Relaxed structures: CuZn2ScSe4

Biaxial strain was applied to CuZn2ScSe4 in the (001) plane. Positive strain is tensile. The atoms and the rest of the lattice relaxed, so that the only stress is the imposed one.

CuZn2ScSe4 (I-42m), relaxed in PBE (Quantum ESPRESSO) (doubtful):
{"group": "I-42m", "cell": {"a": 5.72, "c": 11.783}, "sites": [["Cu", "2b", 0, 0, 0.5], ["Sc", "2a", 0, 0, 0], ["Se", "8i", 0.2393, 0.2393, 0.3728], ["Zn", "4d", 0, 0.5, 0.25]]}

CuZn2ScSe4 (I-42m), relaxed in optB86b-vdW (VASP):
{"group": "I-42m", "cell": {"a": 5.682, "c": 11.744}, "sites": [["Cu", "2b", 0, 0, 0.5], ["Sc", "2a", 0, 0, 0], ["Se", "8i", 0.239, 0.239, 0.3727], ["Zn", "4d", 0, 0.5, 0.25]]}

CuZn2ScSe4 (I-42m), -1% biaxial strain in the (001) plane, relaxed in PBE (Quantum ESPRESSO) (doubtful):
{"group": "I-42m", "cell": {"a": 5.664, "c": 11.943}, "sites": [["Cu", "2b", 0, 0, 0.5], ["Sc", "2a", 0, 0, 0], ["Se", "8i", 0.2392, 0.2392, 0.3726], ["Zn", "4d", 0, 0.5, 0.25]]}

CuZn2ScSe4 (I-42m), -1% biaxial strain in the (001) plane, relaxed in optB86b-vdW (VASP):
{"group": "I-42m", "cell": {"a": 5.625, "c": 11.902}, "sites": [["Cu", "2b", 0, 0, 0.5], ["Sc", "2a", 0, 0, 0], ["Se", "8i", 0.2389, 0.2389, 0.3725], ["Zn", "4d", 0, 0.5, 0.25]]}

CuZn2ScSe4 (I-42m), -2% biaxial strain in the (001) plane, relaxed in PBE (Quantum ESPRESSO) (doubtful):
{"group": "I-42m", "cell": {"a": 5.607, "c": 12.093}, "sites": [["Cu", "2b", 0, 0, 0.5], ["Sc", "2a", 0, 0, 0], ["Se", "8i", 0.2391, 0.2391, 0.3724], ["Zn", "4d", 0, 0.5, 0.25]]}

CuZn2ScSe4 (I-42m), -2% biaxial strain in the (001) plane, relaxed in optB86b-vdW (VASP):
{"group": "I-42m", "cell": {"a": 5.568, "c": 12.056}, "sites": [["Cu", "2b", 0, 0, 0.5], ["Sc", "2a", 0, 0, 0], ["Se", "8i", 0.2388, 0.2388, 0.3722], ["Zn", "4d", 0, 0.5, 0.25]]}

CuZn2ScSe4 (I-42m), -3% biaxial strain in the (001) plane, relaxed in PBE (Quantum ESPRESSO) (doubtful):
{"group": "I-42m", "cell": {"a": 5.55, "c": 12.242}, "sites": [["Cu", "2b", 0, 0, 0.5], ["Sc", "2a", 0, 0, 0], ["Se", "8i", 0.239, 0.239, 0.3722], ["Zn", "4d", 0, 0.5, 0.25]]}

CuZn2ScSe4 (I-42m), -3% biaxial strain in the (001) plane, relaxed in optB86b-vdW (VASP):
{"group": "I-42m", "cell": {"a": 5.512, "c": 12.207}, "sites": [["Cu", "2b", 0, 0, 0.5], ["Sc", "2a", 0, 0, 0], ["Se", "8i", 0.2387, 0.2387, 0.372], ["Zn", "4d", 0, 0.5, 0.25]]}

CuZn2ScSe4 (I-42m), -3% biaxial strain in the (001) plane, other dimensions held, relaxed in PBE (Quantum ESPRESSO) (doubtful):
{"group": "I-42m", "cell": {"a": 5.55, "c": 11.785}, "sites": [["Cu", "2b", 0, 0, 0.5], ["Sc", "2a", 0, 0, 0], ["Se", "8i", 0.238, 0.238, 0.3722], ["Zn", "4d", 0, 0.5, 0.25]]}

CuZn2ScSe4 (I-42m), -3% biaxial strain in the (001) plane, other dimensions held, relaxed in optB86b-vdW (VASP):
{"group": "I-42m", "cell": {"a": 5.512, "c": 11.743}, "sites": [["Cu", "2b", 0, 0, 0.5], ["Sc", "2a", 0, 0, 0], ["Se", "8i", 0.2378, 0.2378, 0.3721], ["Zn", "4d", 0, 0.5, 0.25]]}
